Relaxed structures: Ti3Pd5

In Ti3Pd5, one Pd atom in 20 (next to 5 Pd and 5 Ti) was replaced by Li, In or Au. All runs used one cell of 32 atoms, in which the atoms and the lattice relaxed.

Li substituting for Pd (next to 5 Pd and 5 Ti) in Ti3Pd5 (P4/mmm), 1 in 20, relaxed in PBE:
{"group": "I4mm", "cell": {"a": 6.59, "c": 23.047}, "sites": [["Li", "2a", 0, 0, 0.5662], ["Pd", "2a", 0, 0, 0.0621], ["Pd", "2a", 0, 0, 0.4474], ["Pd", "2a", 0, 0, 0.941], ["Pd", "4b", 0, 0.5, 0.0583], ["Pd", "4b", 0, 0.5, 0.4393], ["Pd", "8c", 0.2365, 0.2365, 0.2493], ["Pd", "8c", 0.2371, 0.2371, 0.6271], ["Pd", "8c", 0.2491, 0.2491, 0.3712], ["Ti", "2a", 0, 0, 0.1777], ["Ti", "2a", 0, 0, 0.319], ["Ti", "2a", 0, 0, 0.6901], ["Ti", "2a", 0, 0, 0.8185], ["Ti", "4b", 0, 0.5, 0.1804], ["Ti", "4b", 0, 0.5, 0.3173], ["Ti", "8c", 0.2471, 0.2471, 0.9991]]}

In substituting for Pd (next to 5 Pd and 5 Ti) in Ti3Pd5 (P4/mmm), 1 in 20, relaxed in PBE:
{"group": "I4mm", "cell": {"a": 6.635, "c": 23.096}, "sites": [["In", "2a", 0, 0, 0.5647], ["Pd", "2a", 0, 0, 0.0603], ["Pd", "2a", 0, 0, 0.444], ["Pd", "2a", 0, 0, 0.9392], ["Pd", "4b", 0, 0.5, 0.0582], ["Pd", "4b", 0, 0.5, 0.439], ["Pd", "8c", 0.2363, 0.2363, 0.2499], ["Pd", "8c", 0.2458, 0.2458, 0.6291], ["Pd", "8c", 0.2496, 0.2496, 0.3711], ["Ti", "2a", 0, 0, 0.18], ["Ti", "2a", 0, 0, 0.32], ["Ti", "2a", 0, 0, 0.6923], ["Ti", "2a", 0, 0, 0.8183], ["Ti", "4b", 0, 0.5, 0.1819], ["Ti", "4b", 0, 0.5, 0.3177], ["Ti", "8c", 0.2413, 0.2413, 0.9968]]}

Au substituting for Pd (next to 5 Pd and 5 Ti) in Ti3Pd5 (P4/mmm), 1 in 20, relaxed in PBE:
{"group": "I4mm", "cell": {"a": 6.623, "c": 23.023}, "sites": [["Au", "2a", 0, 0, 0.5607], ["Pd", "2a", 0, 0, 0.0596], ["Pd", "2a", 0, 0, 0.4403], ["Pd", "2a", 0, 0, 0.9398], ["Pd", "4b", 0, 0.5, 0.0595], ["Pd", "4b", 0, 0.5, 0.4399], ["Pd", "8c", 0.2493, 0.2493, 0.1292], ["Pd", "8c", 0.2498, 0.2498, 0.371], ["Pd", "8c", 0.2499, 0.2499, 0.2502], ["Ti", "2a", 0, 0, 0.1819], ["Ti", "2a", 0, 0, 0.3186], ["Ti", "2a", 0, 0, 0.6833], ["Ti", "2a", 0, 0, 0.8187], ["Ti", "4b", 0, 0.5, 0.1818], ["Ti", "4b", 0, 0.5, 0.3183], ["Ti", "8c", 0.2468, 0.2468, 0.9991]]}
